Monoclinic Mg6BiAs3 from first principles

This crystal was modelled from Mg3Bi2 (P-3m1) by replacing 75% of the Bi by As in an ordered pattern.

How was it computed?
VASP relaxed the cell in PBEsol, with PBE PAW potentials (Mg, As, Bi_d), a 450 eV cutoff, Gaussian smearing of 0.02 eV. That geometry also served for the hybrid HSEsol (VASP).

Computing times, on virtual CPUs of a shared Intel Xeon server
Method | k-points | One run
PBEsol (VASP) | 6×6×6 | 3.5 min on 1 CPU
HSEsol (VASP) | 3×3×3 | 5.5 min on 2 CPUs
One run is the wall time to compute the 10-atom cell from scratch, at fixed geometry with those k-points, plus any analysis of its bands, orbitals and charges, which differs between methods.

Spin-orbit coupling is left out of the properties listed below, though the crystal holds Bi. The thermal expansion is from quasi-harmonic theory to first order, for the perfect crystal. Against 85 measured crystals, PBEsol's mean coefficient was typically 8% off in insulators and 12% in metals, mostly too low, and one time in ten a quarter off or more. The phonons were computed in supercells, with k-meshes of their own.

Where are the atoms?
The crystal is monoclinic (Cm). Its primitive cell in JSON:
{"lattice_angstrom": [[-4.2809, 0.0, 0.0], [0.0, 7.7446, 0.1293], [2.1405, -3.9892, -6.9321]], "species": ["Mg", "Mg", "Mg", "Mg", "Mg", "Mg", "As", "As", "As", "Bi"], "fractional": [[0.6873, 0.0144, 0.3747], [0.1827, 0.5323, 0.3655], [0.0038, 0.9462, 0.0076], [0.4951, 0.5148, 0.9903], [0.3365, 0.0119, 0.6731], [0.8141, 0.4798, 0.6282], [0.882, 0.2395, 0.7641], [0.3803, 0.7204, 0.7606], [0.1209, 0.7821, 0.2417], [0.5971, 0.2586, 0.1943]]}

What is known of its stability?
At 0 K, PBEsol finds no imaginary vibration at the zone centre. Its PBEsol energy of mixing from Mg3Bi2 and Mg3As2 in the P-3m1 structure is +25 meV/atom.

What does the calculation predict?
Property | PBEsol | HSEsol
Band gap (eV) | 0.38 | 1.05
Formation energy (eV/atom) | −0.490 | n/a
Volume per atom (Å³) | 22.76 | n/a
Mean linear thermal expansion coefficient at 300 K (10⁻⁶/K) | 14.4 | n/a

In PBEsol the gap is indirect; the valence edge is mainly Bi p; the conduction edge is mainly As s and Mg s.